Tetragonal Rb2NaFeF5 from first principles

The starting structure is that of RbK2PdF5 (P4/mbm), with Pd replaced by Fe, Rb replaced by Na, and K replaced by Rb.

VASP relaxed the atoms and the lattice in PBE+U, with PBE PAW potentials (F, Na_pv, Fe_pv, Rb_sv), a 520 eV cutoff, Gaussian smearing of 0.05 eV, U = 5.3 eV on Fe d and 3×3×4 k-points along the computed cell's own vectors. r2SCAN was run once at that geometry, with no U, from the same starting spins. The spins are collinear and spin–orbit coupling is left out, so no moment has an orbital part. An atom's moment is the part within a sphere round it, so the atoms' moments needn't add up to the cell's. In a test, such moments on V to Ni lay typically 0.2 to 0.4 μB from measured ordered moments. In a test, a search of spin orders like the one below ended with antiparallel spins for three in four known antiferromagnets, and with parallel ones for seven in eight ferromagnets.

Computing times, on virtual CPUs of a shared server
Method | k-points | Work | Runs | Total CPU time
PBE+U (VASP) | 3×3×4 | 1 cell of 18 atoms, relaxed | 3 | 50 min
r2SCAN (VASP) | 3×3×4 | 1 cell of 18 atoms, fixed geometry | 1 | 47 min
A total includes any relaxation, mostly from another method's geometry, and further runs for band edges, spin states, other properties or references, whose cells and meshes can differ.

A machine-learned potential finds that the relaxed structure, once disturbed, distorts and gains about 100 meV per atom or more. The PBE+U formation energy is against the pure elements, each relaxed by the same method but with no U on Fe. It includes the fitted corrections of Wang et al. (2021) that the Materials Project uses: −0.462 eV for each F and −2.256 eV for each Fe. In a test on known compounds, such values lay typically 0.05 eV per atom from measured enthalpies, and over 0.18 in one case of ten. It doesn't show whether the crystal is stable against other compounds.

Property | Method and value
Net spin moment of the 18-atom cell | PBE+U gives 8.00 μB, r2SCAN gives 8.00 μB
Formation energy | PBE+U gives −2.660 eV/atom
Volume | PBE+U gives 19.79 Å³ per atom

In PBE+U the state given has parallel spins, and a gap at the computed k-points. Its spins started with sizes of 5 μB on Fe. The crystal was first relaxed from a start with parallel spins, and one other pattern of signs was then tried at that geometry. The first state is the one given. The other had antiparallel spins that cancel, and lay within 1 meV per atom of Fe of it, above or below. So small a difference leaves the true order open. The relaxation kept the symmetry of the atoms and their starting spins. Any distortions of under 0.02 Å were then averaged out.

The crystal is tetragonal, P4/mbm (No. 127), with a = 7.288 Å, c = 6.706 Å. These and the sites are of the conventional cell, and the computed one has 18 atoms.

Element | Site | Position | Spin moment in PBE+U (μB) | Spin moment in r2SCAN (μB)
F | 8k | 0.3621, 0.1379, 0.2002 | 0.04 | 0.07
F | 2b | 0, 0, 1/2 | 0.00 | 0.00
Na | 2a | 0, 0, 0 | 0.00 | 0.00
Fe | 2d | 0, 1/2, 0 | 3.77 | 3.70
Rb | 4h | 0.1735, 0.3265, 1/2 | 0.00 | 0.00